Tetragonal Mg2CoAg from first principles

Mg2CoAg was derived from Ca2CoAg (P4/mmm; itself made from TmPd by substitution) by replacing Ca by Mg.

How was it computed?
We optimised the atoms and lattice with plane-wave PBEsol in VASP, keeping the symmetry. We then ran r2SCAN (VASP) on the result. For comparison we relaxed it with the machine-learned potential PET-OMat-S.

Computing times, on virtual CPUs of a shared server
Method | k-points | One run
PBEsol (VASP) | 12×12×6 | 83 s on 2 CPUs
r2SCAN (VASP) | 12×12×6 | 8.6 min on 1 CPU
PET-OMat-S | n/a | under 1 s on 1 CPU
One run is the wall time to compute the 4-atom cell from scratch, at fixed geometry with those k-points, plus any analysis of its bands, orbitals and charges, which differs between methods.

The density of states is a broadened average over interpolated bands, and can be 20% or more from the value at the Fermi level itself. The orbitals' densities at the program's own Fermi level add up to more than the PBEsol density of states. Two such values in three are over 10% too low, and some by half. The properties listed below are for a state with no moment on Co. The Fermi velocity is from interpolated bands, which at times puts it 10 to 20% too low.

Where are the atoms?
The crystal is tetragonal (P4/mmm). Its primitive cell in fractional coordinates:
a, b, c = 3.1, 3.1, 6.416 Å; α, β, γ = 90°, 90°, 90°
Mg 0.5 0.5 0.2785
Mg 0.5 0.5 0.7215
Co 0 0 0.5
Ag 0 0 0

What does the calculation predict?
Property | PBEsol | PET-OMat-S | r2SCAN
Formation energy (eV/atom) | 0.016 | −0.019 | n/a
Volume per atom (Å³) | 15.41 | 16.09 | n/a
Bulk modulus (GPa) | n/a | 75 | n/a
Density of states at E_F (states/eV per atom) | 0.59 | n/a | 0.46
Mean Fermi velocity (10⁵ m/s) | 4.2 | n/a | 5.1

It has no band gap in PBEsol, and the states at the Fermi level are mainly Co d.

What is known of its stability?
At 0 K, PET-OMat-S finds no imaginary vibration in a supercell of 16 atoms.